V2TeSe6 (P-31m)

V2TeSe6 was modelled from Sn2TeS6 (P-31m) by replacing S by Se, then replacing Sn by V.

How was it computed?
Structure relaxed by r2SCAN+D3(BJ) in the program VASP. Also run on that structure: the hybrid HSE12 (VASP).

Computing times, on virtual CPUs of a shared Intel Xeon server
Method | k-points | One run
r2SCAN+D3(BJ) (VASP) | 5×5×5 | not given
r2SCAN+D3(BJ) (GPAW) | 5×5×5 | 3.1 min on 8 CPUs
LAK (VASP) | 5×5×5 | not given
HSE12 (VASP) | 3×3×3 | not given
PBEsol+DMFT (w2dynamics) | 6×6×6 | not given
One run is the wall time to compute the 9-atom cell from scratch, at fixed geometry with those k-points, plus any analysis of its bands, orbitals and charges, which differs between methods. DMFT's k-points and times are for primitive cells, which can have fewer atoms, and one run covers its bands and all the iterations of its loop.

A machine-learned potential finds that this structure, once disturbed, distorts and gains at least 10 meV per atom. r2SCAN+D3(BJ) tends to overstate a metal's moments. HSE12 is a refit of the screened hybrid HSE06, with more exact exchange. The density of states is a broadened average over interpolated bands, and can be 20% or more from the value at the Fermi level itself. Bulk V2TeSe6 was computed with parallel spins. At its relaxed geometry under rev-vdW-DF2, one antiparallel start ends about 65 meV per magnetic atom higher, and no other order was tried. That test may not hold for r2SCAN+D3(BJ), which finds much larger moments.

What does the calculation predict?
Property | Method and value
Formation energy (eV/atom) | r2SCAN+D3(BJ) gives −0.487
Spin moment per atom (μB) | r2SCAN+D3(BJ) gives 0.25, HSE12 gives 0.40
Volume per atom (Å³) | r2SCAN+D3(BJ) gives 22.65
Density of states at E_F (states/eV per atom) | r2SCAN+D3(BJ) gives 0.99

It has no band gap in r2SCAN+D3(BJ), and the states at the Fermi level are mainly V d. BEEF-vdW in the program VASP disagrees on the formation energy, giving −0.351 eV/atom. The hybrid HSE06+D3(BJ) in the program VASP has no result, as it failed a test of convergence. Dynamical mean-field theory (PBEsol+DMFT in w2dynamics; U = 4.9 eV and J = 0.64 eV on V d; a static U of 3 eV on Se p and 2 eV on Te p) describes the paramagnet at 600 K. Such results depend on U and J, and some true Mott insulators stay metals. The paramagnet is a metal whose quasiparticles are damped, so its mass enhancement is rough. It has a mass enhancement of 2.6 and unscreened d moments of up to 1.5 μB.

What is known of its stability?
At 0 K, rev-vdW-DF2 in the program VASP finds it unstable, with imaginary vibration at the zone centre (down to 119i cm⁻¹).

Where are the atoms?
The crystal is trigonal (P-31m). Its primitive cell in extended XYZ format, in Å:
9
Lattice="6.4256 0 0 -3.2128 5.5648 0 0 0 5.7014" pbc="T T T"
Se 2.302 0 1.465
Se 4.123 0 4.237
Se -1.151 1.994 1.465
Se -2.062 3.571 4.237
Se 2.062 3.571 1.465
Se 1.151 1.994 4.237
V 0 3.71 0
V 3.213 1.855 0
Te 0 0 0